Relaxed structures: Sn3ZnO4

In Sn3ZnO4 at 1 GPa, every Zn atom was replaced by Cu, Cd or Pb. Each began in the structure of Sn3ZnO4, and the atoms and the lattice relaxed at 1 GPa within its symmetry.

Sn3CuO4 (R3m), at 1 GPa, spin-polarized, relaxed in rev-vdW-DF2 (VASP):
{"group": "R3m", "cell": {"a": 3.735, "c": 32.731}, "sites": [["Cu", "3a", 0, 0, 0.2595], ["O", "3a", 0, 0, 0.0217], ["O", "3a", 0, 0, 0.2002], ["O", "3a", 0, 0, 0.4024], ["O", "3a", 0, 0, 0.9178], ["Sn", "3a", 0, 0, 0.0925], ["Sn", "3a", 0, 0, 0.3368], ["Sn", "3a", 0, 0, 0.8522]]}

Sn3CdO4 (R3m), at 1 GPa, relaxed in rev-vdW-DF2 (VASP):
{"group": "R3m", "cell": {"a": 3.799, "c": 34.136}, "sites": [["Cd", "3a", 0, 0, 0.2603], ["O", "3a", 0, 0, 0.026], ["O", "3a", 0, 0, 0.1928], ["O", "3a", 0, 0, 0.4054], ["O", "3a", 0, 0, 0.9114], ["Sn", "3a", 0, 0, 0.0952], ["Sn", "3a", 0, 0, 0.3441], ["Sn", "3a", 0, 0, 0.8478]]}

Sn3PbO4 (R3m), at 1 GPa, relaxed in rev-vdW-DF2 (VASP):
{"group": "R3m", "cell": {"a": 3.863, "c": 38.154}, "sites": [["O", "3a", 0, 0, 0.0978], ["O", "3a", 0, 0, 0.2365], ["O", "3a", 0, 0, 0.7238], ["O", "3a", 0, 0, 0.9445], ["Pb", "3a", 0, 0, 0.8838], ["Sn", "3a", 0, 0, 0.04], ["Sn", "3a", 0, 0, 0.2934], ["Sn", "3a", 0, 0, 0.7802]]}
